Relaxed structures: HfW5N6

Films of HfW5N6 with (10-10) faces were cut to different thicknesses. Each has the bulk's composition, and bare surfaces. Indices refer to the conventional cell of the ordered crystal (P-31m). On the hexagonal axes of the simpler crystal in which W and Hf aren't told apart, (10-10) is of the type {11-20}. The in-plane lattice was held at the bulk's, and all atoms relaxed.

The (10-10) surface of HfW5N6 (P-31m), 4.3 Å film, relaxed in PBE:
12
Lattice="4.9899 0 0 0 5.8204 0 0 0 15.9102" pbc="T T F"
N 1.49 1.406 6.564
N 3.5 4.415 6.564
W 0 0 6.681
W 0 2.91 6.669
W 2.495 0 7.955
N 4.112 1.438 7.955
Hf 2.495 2.91 7.955
N 0.878 4.383 7.955
W 0 0 9.229
W 0 2.91 9.241
N 1.49 1.406 9.346
N 3.5 4.415 9.346

The (10-10) surface of HfW5N6 (P-31m), 8.6 Å film, relaxed in PBE:
24
Lattice="4.9899 0 0 0 5.8204 0 0 0 20.2315" pbc="T T F"
N 1.488 1.4 6.593
N 3.502 4.42 6.593
W 0 0 6.814
W 0 2.91 6.752
W 2.495 0 7.842
Hf 2.495 2.91 7.771
N 4.107 1.445 7.961
N 0.883 4.375 7.961
W 0 0 9.44
N 1.674 1.452 9.408
W 0 2.91 9.406
N 3.316 4.368 9.408
W 2.495 0 10.792
N 4.169 1.452 10.824
W 2.495 2.91 10.826
N 0.821 4.368 10.824
N 1.612 1.445 12.27
N 3.378 4.375 12.27
W 0 0 12.39
Hf 0 2.91 12.461
W 2.495 0 13.418
W 2.495 2.91 13.48
N 3.983 1.4 13.638
N 1.007 4.42 13.638

The (10-10) surface of HfW5N6 (P-31m), 13.0 Å film, relaxed in PBE:
36
Lattice="4.9899 0 0 0 5.8204 0 0 0 24.5529" pbc="T T F"
N 1.496 1.383 6.589
N 3.494 4.437 6.589
W 0 2.91 6.742
W 0 0 6.797
Hf 2.495 2.91 7.767
W 2.495 0 7.931
N 4.113 1.446 7.939
N 0.877 4.375 7.939
W 0 0 9.413
N 1.66 1.459 9.407
W 0 2.91 9.386
N 3.33 4.361 9.407
W 2.495 0 10.817
N 4.154 1.436 10.806
W 2.495 2.91 10.843
N 0.836 4.385 10.806
W 0 0 12.276
N 1.678 1.422 12.276
Hf 0 2.91 12.276
N 3.312 4.398 12.276
W 2.495 0 13.736
N 4.154 1.436 13.747
W 2.495 2.91 13.71
N 0.836 4.385 13.747
W 0 0 15.14
N 1.66 1.459 15.146
N 3.33 4.361 15.146
W 0 2.91 15.167
W 2.495 0 16.622
N 4.113 1.446 16.614
N 0.877 4.375 16.614
Hf 2.495 2.91 16.786
W 0 0 17.756
W 0 2.91 17.811
N 1.496 1.383 17.964
N 3.494 4.437 17.964
